Relaxed structures: MgRh3In2

Films of MgRh3In2 with (010) faces were cut to different thicknesses. Each has the bulk's composition, and bare surfaces. Indices refer to the conventional cell of the ordered crystal (Cmmm). On the cubic axes of the simpler crystal in which Mg and In aren't told apart, (010) is of the type {110}. The in-plane lattice was held at the bulk's, and all atoms relaxed.

MgRh3In2 (Cmmm), relaxed in PBEsol (GPAW):
{"group": "Cmmm", "cell": {"a": 4.473, "b": 13.411, "c": 6.299}, "sites": [["In", "2b", 0, 0.5, 0], ["In", "2c", 0, 0.5, 0.5], ["In", "4j", 0, 0.167, 0.5], ["Mg", "4i", 0, 0.1686, 0], ["Rh", "4k", 0, 0, 0.2495], ["Rh", "8n", 0, 0.3334, 0.2492]]}

The (010) surface of MgRh3In2 (Cmmm), 6.7 Å film, relaxed in r2SCAN (VASP):
12
Lattice="6.3235 0 0 0 4.4891 0 0 0 17.5151" pbc="T T F"
In 3.162 2.245 6.338
Mg 0 2.245 6.51
Rh 1.608 0 6.625
Rh 4.715 0 6.625
In 0 0 8.758
In 3.162 0 8.758
Rh 1.588 2.245 8.758
Rh 4.735 2.245 8.758
Rh 1.608 0 10.89
Rh 4.715 0 10.89
Mg 0 2.245 11.005
In 3.162 2.245 11.177

The (010) surface of MgRh3In2 (Cmmm), 6.7 Å film, relaxed in PBEsol (GPAW):
12
Lattice="6.2991 0 0 0 4.4735 0 0 0 17.5151" pbc="T T F"
In 3.15 2.237 6.354
Mg 0 2.237 6.48
Rh 1.607 0 6.637
Rh 4.692 0 6.637
In 0 0 8.758
In 3.15 0 8.758
Rh 1.58 2.237 8.758
Rh 4.719 2.237 8.758
Rh 1.607 0 10.878
Rh 4.692 0 10.878
Mg 0 2.237 11.035
In 3.15 2.237 11.161

The (010) surface of MgRh3In2 (Cmmm), 13.4 Å film, relaxed in r2SCAN (VASP):
24
Lattice="6.3235 0 0 0 4.4891 0 0 0 24.2122" pbc="T T F"
In 3.162 2.245 6.322
Mg 0 2.245 6.454
Rh 1.604 0 6.625
Rh 4.719 0 6.625
Rh 1.577 2.245 8.72
Rh 4.746 2.245 8.72
In 0 0 8.775
In 3.162 0 8.775
Rh 1.569 0 11.01
Rh 4.755 0 11.01
Mg 0 2.245 10.986
In 3.162 2.245 10.964
Mg 0 0 13.226
In 3.162 0 13.248
Rh 1.569 2.245 13.202
Rh 4.755 2.245 13.202
In 0 2.245 15.437
In 3.162 2.245 15.437
Rh 1.577 0 15.492
Rh 4.746 0 15.492
Rh 1.604 2.245 17.587
Rh 4.719 2.245 17.587
Mg 0 0 17.758
In 3.162 0 17.89

The (010) surface of MgRh3In2 (Cmmm), 13.4 Å film, relaxed in PBEsol (GPAW):
24
Lattice="6.2991 0 0 0 4.4735 0 0 0 24.2122" pbc="T T F"
In 3.15 2.237 6.343
Mg 0 2.237 6.431
Rh 1.605 0 6.653
Rh 4.694 0 6.653
Rh 1.572 2.237 8.722
Rh 4.727 2.237 8.722
In 0 0 8.79
In 3.15 0 8.795
Rh 1.569 0 11.015
Rh 4.73 0 11.015
Mg 0 2.237 10.984
In 3.15 2.237 10.962
Mg 0 0 13.229
Rh 1.569 2.237 13.197
Rh 4.73 2.237 13.197
In 3.15 0 13.25
In 0 2.237 15.422
In 3.15 2.237 15.417
Rh 1.572 0 15.491
Rh 4.727 0 15.491
Rh 1.605 2.237 17.559
Rh 4.694 2.237 17.559
Mg 0 0 17.781
In 3.15 0 17.869

The (010) surface of MgRh3In2 (Cmmm), 20.1 Å film, relaxed in r2SCAN (VASP):
36
Lattice="6.3235 0 0 0 4.4891 0 0 0 30.9092" pbc="T T F"
In 3.162 2.245 6.299
Mg 0 2.245 6.437
Rh 1.606 0 6.606
Rh 4.717 0 6.606
Rh 1.578 2.245 8.704
Rh 4.745 2.245 8.704
In 0 0 8.752
In 3.162 0 8.757
Rh 1.566 0 10.989
Rh 4.757 0 10.989
Mg 0 2.245 10.975
In 3.162 2.245 10.954
Mg 0 0 13.192
In 3.162 0 13.211
Rh 1.569 2.245 13.204
Rh 4.754 2.245 13.204
Rh 1.575 0 15.455
Rh 4.748 0 15.455
In 0 2.245 15.455
In 3.162 2.245 15.455
Mg 0 0 17.718
In 3.162 0 17.698
Rh 1.569 2.245 17.705
Rh 4.754 2.245 17.705
Rh 1.566 0 19.92
Rh 4.757 0 19.92
Mg 0 2.245 19.935
In 3.162 2.245 19.956
In 0 0 22.157
In 3.162 0 22.153
Rh 1.578 2.245 22.205
Rh 4.745 2.245 22.205
Rh 1.606 0 24.303
Rh 4.717 0 24.303
Mg 0 2.245 24.472
In 3.162 2.245 24.611

The (010) surface of MgRh3In2 (Cmmm), 20.1 Å film, relaxed in PBEsol (GPAW):
36
Lattice="6.2991 0 0 0 4.4735 0 0 0 30.9092" pbc="T T F"
In 3.15 2.237 6.328
Mg 0 2.237 6.423
Rh 1.607 0 6.639
Rh 4.692 0 6.639
Rh 1.572 2.237 8.715
Rh 4.727 2.237 8.715
In 0 0 8.772
In 3.15 0 8.782
Rh 1.566 0 10.999
Rh 4.733 0 10.999
Mg 0 2.237 10.983
In 3.15 2.237 10.961
Mg 0 0 13.2
In 3.15 0 13.217
Rh 1.571 2.237 13.213
Rh 4.728 2.237 13.213
Rh 1.573 0 15.455
Rh 4.726 0 15.455
In 0 2.237 15.455
In 3.15 2.237 15.455
Mg 0 0 17.71
In 3.15 0 17.692
Rh 1.571 2.237 17.696
Rh 4.728 2.237 17.696
Rh 1.566 0 19.91
Rh 4.733 0 19.91
Mg 0 2.237 19.926
In 3.15 2.237 19.948
In 0 0 22.137
In 3.15 0 22.127
Rh 1.572 2.237 22.195
Rh 4.727 2.237 22.195
Rh 1.607 0 24.27
Rh 4.692 0 24.27
Mg 0 2.237 24.486
In 3.15 2.237 24.581
